V3C (Pmmn)

V3C was built from V3C (Cmcm) by relaxing it anew from a structure of space group Pmmn.

Structure relaxed by r2SCAN in the program VASP. Also run on that structure: optB88-vdW (VASP). Relaxed separately: PBEsol (GPAW) and the machine-learned potential PET-OMAD-S.

Computing times, on virtual CPUs of a shared Intel Xeon server
Method | k-points | One run
r2SCAN (VASP) | 8×5×12 | not given
r2SCAN (GPAW) | 8×5×12 | 2.3 min on 8 CPUs
PBEsol (GPAW) | 8×5×12 | 3.4 min on 2 CPUs
optB88-vdW (VASP) | 8×5×12 | not given
mBEEF (VASP) | 8×5×12 | not given
r2SCAN+rVV10 (VASP) | 8×5×12 | not given
PET-OMAD-S | n/a | under 1 s on 1 CPU
One run is the wall time to compute the 8-atom cell from scratch, at fixed geometry with those k-points, plus any analysis of its bands, orbitals and charges, which differs between methods.

The formation energy's elemental references include diamond-cubic C. The density of states is a broadened average over interpolated bands, and can be 20% or more from the value at the Fermi level itself.

The crystal is orthorhombic (Pmmn). Its primitive cell in JSON:
{"lattice_angstrom": [[4.189, 0.0, 0.0], [0.0, 7.8767, 0.0], [0.0, 0.0, 2.8014]], "species": ["C", "C", "V", "V", "V", "V", "V", "V"], "fractional": [[0.0, 0.5, 0.882], [0.5, 0.0, 0.118], [0.0, 0.0, 0.0547], [0.5, 0.5, 0.9453], [0.0, 0.324, 0.3875], [0.5, 0.176, 0.6125], [0.0, 0.676, 0.3875], [0.5, 0.824, 0.6125]]}

Formation energy (eV/atom): r2SCAN gives −0.397, PBEsol gives −0.326, PET-OMAD-S gives −0.350
Volume per atom (Å³): r2SCAN gives 11.55, PBEsol gives 11.37, PET-OMAD-S gives 11.27
Bulk modulus (GPa): PET-OMAD-S gives 204
Density of states at E_F (states/eV per atom): r2SCAN gives 0.55, PBEsol gives 0.60, optB88-vdW gives 0.62

It has no band gap in r2SCAN, and the states at the Fermi level are mainly V d.

At 0 K, PET-OMAD-S finds no imaginary vibration in a supercell of 64 atoms. In r2SCAN another structure, of space group Cmcm, lies 28 meV/atom lower.